Trigonal CuSb2GaSe5 from first principles

This crystal was modelled from CuSb2GaTe5 (P3m1; itself made from Ge2Sb2Te5 by substitution) by replacing Te by Se.

How was it computed?
Structure relaxed by PBE+D3(BJ) in the program VASP. Relaxed separately: rVV10 (Quantum ESPRESSO).

Computing times, on virtual CPUs of a shared server
Method | k-points | One run
PBE+D3(BJ) (VASP) | 10×10×2 | not given
rVV10 (Quantum ESPRESSO) | 10×10×2 | 2.4 min on 8 CPUs
r2SCAN+D3(BJ) (GPAW) | 10×10×2 | not given
One run is the wall time to compute the 9-atom cell from scratch, at fixed geometry with those k-points, plus any analysis of its bands, orbitals and charges, which differs between methods.

The density of states is a broadened average over interpolated bands, and can be 20% or more from the value at the Fermi level itself.

Where are the atoms?
The crystal is trigonal (P3m1). Its primitive cell in extended XYZ format, in Å:
9
Lattice="-1.9481 3.3742 0 -1.9481 -3.3742 0 0 0 15.3206" pbc="T T T"
Cu -1.948 1.125 13.735
Ga -1.948 -1.125 1.312
Sb 0 0 4.82
Sb 0 0 10.66
Se 0 0 15.2
Se -1.948 1.125 2.879
Se -1.948 -1.125 12.526
Se -1.948 -1.125 6.431
Se -1.948 1.125 9.039

What does the calculation predict?
Property | PBE+D3(BJ) | rVV10
Formation energy (eV/atom) | −0.264 | −0.234
Volume per atom (Å³) | 22.38 | 24.13
Density of states at E_F (states/eV per atom) | 0.20 | 0.23

It has no band gap in PBE+D3(BJ).